Relaxed structures: MgNbCo2

The outermost plane of Co on both faces of a (110) film of MgNbCo2 was replaced by Ni, Rh or Ir. The film has 16 atoms in its cell. They relaxed, at the in-plane lattice that an earlier step gave it.

A (110) film of MgNbCo2, about 9 Å thick, spin-polarized, relaxed in PBEsol:
16
Lattice="6.083 0 0 0 4.2774 0 0 0 19.4155" pbc="T T F"
Mg 0 2.139 6.315
Nb 3.042 2.139 6.476
Co 1.716 0 6.695
Co 4.367 0 6.695
Nb 3.042 0 8.642
Co 1.691 2.139 8.557
Co 4.392 2.139 8.557
Mg 0 0 8.653
Mg 0 2.139 10.762
Nb 3.042 2.139 10.774
Co 1.691 0 10.858
Co 4.392 0 10.858
Co 1.716 2.139 12.721
Co 4.367 2.139 12.721
Nb 3.042 0 12.939
Mg 0 0 13.101

A (110) film of MgNbCo2, about 9 Å thick, with Ni for the outermost Co, spin-polarized, relaxed in PBEsol:
16
Lattice="6.083 0 0 0 4.2774 0 0 0 19.7844" pbc="T T F"
Mg 0 2.139 6.526
Nb 3.042 2.139 6.646
Ni 1.678 0 6.847
Ni 4.405 0 6.847
Co 1.728 2.139 8.658
Co 4.355 2.139 8.658
Nb 3.042 0 8.849
Mg 0 0 8.854
Mg 0 2.139 10.93
Nb 3.042 2.139 10.935
Co 1.728 0 11.127
Co 4.355 0 11.127
Ni 1.678 2.139 12.938
Ni 4.405 2.139 12.938
Nb 3.042 0 13.138
Mg 0 0 13.258

A (110) film of MgNbCo2, about 9 Å thick, with Rh for the outermost Co, relaxed in PBEsol:
16
Lattice="6.083 0 0 0 4.2774 0 0 0 19.7844" pbc="T T F"
Mg 0 2.139 6.254
Nb 3.042 2.139 6.596
Rh 1.551 0 6.778
Rh 4.532 0 6.778
Co 1.727 2.139 8.711
Co 4.356 2.139 8.711
Nb 3.042 0 8.843
Mg 0 0 8.888
Mg 0 2.139 10.896
Nb 3.042 2.139 10.942
Co 1.727 0 11.074
Co 4.356 0 11.074
Rh 1.551 2.139 13.006
Rh 4.532 2.139 13.006
Nb 3.042 0 13.188
Mg 0 0 13.531

A (110) film of MgNbCo2, about 9 Å thick, with Ir for the outermost Co, relaxed in PBEsol:
16
Lattice="6.083 0 0 0 4.2774 0 0 0 19.7844" pbc="T T F"
Mg 0 2.139 6.119
Nb 3.042 2.139 6.573
Ir 1.509 0 6.771
Ir 4.574 0 6.771
Co 1.72 2.139 8.718
Co 4.363 2.139 8.718
Nb 3.042 0 8.83
Mg 0 0 8.912
Mg 0 2.139 10.872
Nb 3.042 2.139 10.954
Co 1.72 0 11.066
Co 4.363 0 11.066
Ir 1.509 2.139 13.014
Ir 4.574 2.139 13.014
Nb 3.042 0 13.211
Mg 0 0 13.666
